Ta2Nb3CN4 (I4/mmm)

The starting structure is that of NbN (Fm-3m), with 2/5 of the Nb replaced by Ta and 1/5 of the N replaced by C in one ordered arrangement.

PBEsol: plane-wave DFT, gave the structure
PET-OMat-S: machine-learned potential, relaxed for itself

Computing times, on virtual CPUs of a shared Intel Xeon (Granite Rapids) server
Method | k-points | One run
PBEsol | 10×10×10 | 1.9 min on 1 CPU
r2SCAN | 10×10×10 | 2.6 min on 1 CPU
PET-OMat-S | n/a | under 1 s on 1 CPU
One run is the wall time to compute the 10-atom cell from scratch, at fixed geometry with those k-points, plus any analysis of its bands, orbitals and charges, which differs between methods.

The density of states is a broadened average over interpolated bands, and can be 20% or more from the value at the Fermi level itself. The formation energy's elemental references include diamond-cubic C. A review of the runs doubts the density of states, as the k-mesh, or the interpolation on it, may be too coarse.

The crystal is tetragonal (I4/mmm). Its primitive cell in POSCAR format:
Ta2Nb3CN4
1.0
0 -3.0982 0
-3.0982 0 0
1.5491 -1.5491 -11.0755
C N Nb Ta
1 4 3 2
Direct
0 0 0
0.3973 0.6027 0.2053
0.8042 0.1958 0.3915
0.1958 0.8042 0.6085
0.6027 0.3973 0.7947
0.9055 0.0945 0.1889
0.0945 0.9055 0.8111
0.5 0.5 0
0.2954 0.7046 0.4091
0.7046 0.2954 0.5909

Property | PBEsol | PET-OMat-S
Formation energy (eV/atom) | −1.032 | −0.885
Volume per atom (Å³) | 10.63 | 11.10
Bulk modulus (GPa) | 331 | 292
Density of states at E_F (states/eV per atom) | 0.42 | n/a
Shear modulus (GPa) | 154 | 125
Highest phonon at Γ (cm⁻¹) | 705 | 680

It has no band gap in PBEsol, and the states at the Fermi level are mainly Nb d and Ta d.

At 0 K, PBEsol finds no imaginary vibration at the zone centre.